Relaxed structures: Cd4Zn2SeS3Te2

Biaxial strain was applied to Cd4Zn2SeS3Te2 in the (001) plane. Positive strain is tensile. Indices refer to the conventional cell of the ordered crystal (C2). On the tetragonal axes of the simpler crystal in which Se and S aren't told apart, (001) is of the type {110}. The atoms and the rest of the lattice relaxed, so that the only stress is the imposed one.

Cd4Zn2SeS3Te2 (C2), relaxed in revPBE0:
{"group": "C2", "cell": {"a": 6.028, "b": 18.149, "c": 6.028, "beta": 90.21}, "sites": [["Cd", "4c", 0.244, 0.9011, 0.2418], ["Cd", "4c", 0.2493, 0.1018, 0.7466], ["S", "2a", 0, 0.1815, 0], ["S", "2a", 0, 0.816, 0], ["S", "2b", 0, 0.6823, 0.5], ["Se", "2b", 0, 0.317, 0.5], ["Te", "2a", 0, 0.5019, 0], ["Te", "2b", 0, 0.0004, 0.5], ["Zn", "4c", 0.2435, 0.7476, 0.7573]]}

Cd4Zn2SeS3Te2 (C2), -1.5% biaxial strain in the (001) plane, relaxed in HSE06:
{"group": "C2", "cell": {"a": 5.903, "b": 17.758, "c": 6.104, "beta": 90.22}, "sites": [["Cd", "4c", 0.2438, 0.4007, 0.7417], ["Cd", "4c", 0.2493, 0.6024, 0.2464], ["S", "2a", 0, 0.1829, 0], ["S", "2b", 0, 0.3154, 0.5], ["S", "2b", 0, 0.6818, 0.5], ["Se", "2a", 0, 0.8166, 0], ["Te", "2a", 0, 0.5003, 0], ["Te", "2b", 0, 0.002, 0.5], ["Zn", "4c", 0.2437, 0.2475, 0.2573]]}

Cd4Zn2SeS3Te2 (C2), -1.5% biaxial strain in the (001) plane, relaxed in PBEsol:
{"group": "C2", "cell": {"a": 5.835, "b": 17.557, "c": 6.039, "beta": 90.25}, "sites": [["Cd", "4c", 0.2437, 0.9003, 0.241], ["Cd", "4c", 0.2491, 0.1029, 0.7459], ["S", "2a", 0, 0.1823, 0], ["S", "2a", 0, 0.8147, 0], ["S", "2b", 0, 0.6836, 0.5], ["Se", "2b", 0, 0.3159, 0.5], ["Te", "2a", 0, 0.5022, 0], ["Te", "2b", 0, 0.0002, 0.5], ["Zn", "4c", 0.2434, 0.7473, 0.7576]]}

Cd4Zn2SeS3Te2 (C2), -1.5% biaxial strain in the (001) plane, relaxed in r2SCAN:
{"group": "C2", "cell": {"a": 5.889, "b": 17.695, "c": 6.093, "beta": 90.26}, "sites": [["Cd", "4c", 0.2439, 0.9001, 0.2412], ["Cd", "4c", 0.249, 0.103, 0.7461], ["S", "2a", 0, 0.1828, 0], ["S", "2a", 0, 0.8143, 0], ["S", "2b", 0, 0.6838, 0.5], ["Se", "2b", 0, 0.3157, 0.5], ["Te", "2a", 0, 0.5021, 0], ["Te", "2b", 0, 0.0002, 0.5], ["Zn", "4c", 0.2435, 0.7474, 0.7572]]}

Cd4Zn2SeS3Te2 (C2), -3% biaxial strain in the (001) plane, relaxed in HSE06:
{"group": "C2", "cell": {"a": 5.813, "b": 17.487, "c": 6.214, "beta": 90.23}, "sites": [["Cd", "4c", 0.2437, 0.9004, 0.2417], ["Cd", "4c", 0.2492, 0.1027, 0.7463], ["S", "2a", 0, 0.1821, 0], ["S", "2a", 0, 0.815, 0], ["S", "2b", 0, 0.6832, 0.5], ["Se", "2b", 0, 0.3163, 0.5], ["Te", "2a", 0, 0.5021, 0], ["Te", "2b", 0, 0.0003, 0.5], ["Zn", "4c", 0.2437, 0.7474, 0.7571]]}

Cd4Zn2SeS3Te2 (C2), -3% biaxial strain in the (001) plane, relaxed in PBEsol:
{"group": "C2", "cell": {"a": 5.746, "b": 17.29, "c": 6.153, "beta": 90.26}, "sites": [["Cd", "4c", 0.2437, 0.4, 0.7409], ["Cd", "4c", 0.2489, 0.6033, 0.2458], ["S", "2a", 0, 0.1839, 0], ["S", "2b", 0, 0.3144, 0.5], ["S", "2b", 0, 0.6826, 0.5], ["Se", "2a", 0, 0.8156, 0], ["Te", "2a", 0, 0.5, 0], ["Te", "2b", 0, 0.0023, 0.5], ["Zn", "4c", 0.2434, 0.2473, 0.2575]]}

Cd4Zn2SeS3Te2 (C2), -3% biaxial strain in the (001) plane, relaxed in r2SCAN:
{"group": "C2", "cell": {"a": 5.799, "b": 17.425, "c": 6.205, "beta": 90.27}, "sites": [["Cd", "4c", 0.2438, 0.8998, 0.2412], ["Cd", "4c", 0.2489, 0.1034, 0.7461], ["S", "2a", 0, 0.183, 0], ["S", "2a", 0, 0.8139, 0], ["S", "2b", 0, 0.6841, 0.5], ["Se", "2b", 0, 0.3154, 0.5], ["Te", "2a", 0, 0.5022, 0], ["Te", "2b", 0, 0.0001, 0.5], ["Zn", "4c", 0.2436, 0.7473, 0.7571]]}

Cd4Zn2SeS3Te2 (C2), -4.5% biaxial strain in the (001) plane, relaxed in HSE06:
{"group": "C2", "cell": {"a": 5.723, "b": 17.217, "c": 6.322, "beta": 90.23}, "sites": [["Cd", "4c", 0.2435, 0.9001, 0.2417], ["Cd", "4c", 0.2491, 0.1031, 0.7462], ["S", "2a", 0, 0.1823, 0], ["S", "2a", 0, 0.8147, 0], ["S", "2b", 0, 0.6835, 0.5], ["Se", "2b", 0, 0.316, 0.5], ["Te", "2a", 0, 0.5022, 0], ["Te", "2b", 0, 0.0002, 0.5], ["Zn", "4c", 0.2438, 0.7473, 0.757]]}

Cd4Zn2SeS3Te2 (C2), -4.5% biaxial strain in the (001) plane, relaxed in PBEsol:
{"group": "C2", "cell": {"a": 5.657, "b": 17.022, "c": 6.264, "beta": 90.26}, "sites": [["Cd", "4c", 0.2436, 0.8997, 0.2409], ["Cd", "4c", 0.2488, 0.1037, 0.7457], ["S", "2a", 0, 0.1828, 0], ["S", "2a", 0, 0.814, 0], ["S", "2b", 0, 0.6843, 0.5], ["Se", "2b", 0, 0.3153, 0.5], ["Te", "2a", 0, 0.5025, 0], ["Te", "2b", 0, 0, 0.5], ["Zn", "4c", 0.2435, 0.7472, 0.7573]]}

Cd4Zn2SeS3Te2 (C2), -4.5% biaxial strain in the (001) plane, relaxed in r2SCAN:
{"group": "C2", "cell": {"a": 5.709, "b": 17.156, "c": 6.315, "beta": 90.28}, "sites": [["Cd", "4c", 0.2433, 0.3995, 0.7414], ["Cd", "4c", 0.2489, 0.6038, 0.2462], ["S", "2a", 0, 0.1844, 0], ["S", "2b", 0, 0.3135, 0.5], ["S", "2b", 0, 0.6832, 0.5], ["Se", "2a", 0, 0.8152, 0], ["Te", "2a", 0, 0.5002, 0], ["Te", "2b", 0, 0.0022, 0.5], ["Zn", "4c", 0.2437, 0.2473, 0.2569]]}

Cd4Zn2SeS3Te2 (C2), -4.5% biaxial strain in the (001) plane, relaxed in revPBE0:
{"group": "C2", "cell": {"a": 5.757, "b": 17.333, "c": 6.353, "beta": 90.23}, "sites": [["Cd", "4c", 0.2436, 0.9002, 0.2419], ["Cd", "4c", 0.2491, 0.103, 0.7464], ["S", "2a", 0, 0.1822, 0], ["S", "2a", 0, 0.8148, 0], ["S", "2b", 0, 0.6834, 0.5], ["Se", "2b", 0, 0.3161, 0.5], ["Te", "2a", 0, 0.5021, 0], ["Te", "2b", 0, 0.0003, 0.5], ["Zn", "4c", 0.2438, 0.7474, 0.757]]}

Cd4Zn2SeS3Te2 (C2), -4.5% biaxial strain in the (001) plane, other dimensions held, relaxed in HSE06:
{"group": "C2", "cell": {"a": 5.723, "b": 17.217, "c": 5.992, "beta": 90.2}, "sites": [["Cd", "4c", 0.2441, 0.4001, 0.7398], ["Cd", "4c", 0.2484, 0.6031, 0.2451], ["S", "2a", 0, 0.1838, 0], ["S", "2b", 0, 0.3145, 0.5], ["S", "2b", 0, 0.6824, 0.5], ["Se", "2a", 0, 0.8161, 0], ["Te", "2a", 0, 0.4997, 0], ["Te", "2b", 0, 0.0027, 0.5], ["Zn", "4c", 0.244, 0.2472, 0.257]]}

Cd4Zn2SeS3Te2 (C2), -4.5% biaxial strain in the (001) plane, other dimensions held, relaxed in PBEsol:
{"group": "C2", "cell": {"a": 5.657, "b": 17.022, "c": 5.923, "beta": 90.23}, "sites": [["Cd", "4c", 0.2453, 0.8997, 0.238], ["Cd", "4c", 0.2469, 0.1037, 0.7436], ["S", "2a", 0, 0.1829, 0], ["S", "2a", 0, 0.8138, 0], ["S", "2b", 0, 0.6844, 0.5], ["Se", "2b", 0, 0.3155, 0.5], ["Te", "2a", 0, 0.5035, 0], ["Te", "2b", 0, 0.999, 0.5], ["Zn", "4c", 0.2435, 0.7471, 0.7573]]}

Cd4Zn2SeS3Te2 (C2), -4.5% biaxial strain in the (001) plane, other dimensions held, relaxed in r2SCAN:
{"group": "C2", "cell": {"a": 5.709, "b": 17.156, "c": 5.978, "beta": 90.24}, "sites": [["Cd", "4c", 0.2444, 0.8996, 0.2389], ["Cd", "4c", 0.2477, 0.1038, 0.7446], ["S", "2a", 0, 0.1833, 0], ["S", "2a", 0, 0.8133, 0], ["S", "2b", 0, 0.6846, 0.5], ["Se", "2b", 0, 0.3154, 0.5], ["Te", "2a", 0, 0.503, 0], ["Te", "2b", 0, 0.9994, 0.5], ["Zn", "4c", 0.2439, 0.7472, 0.7569]]}
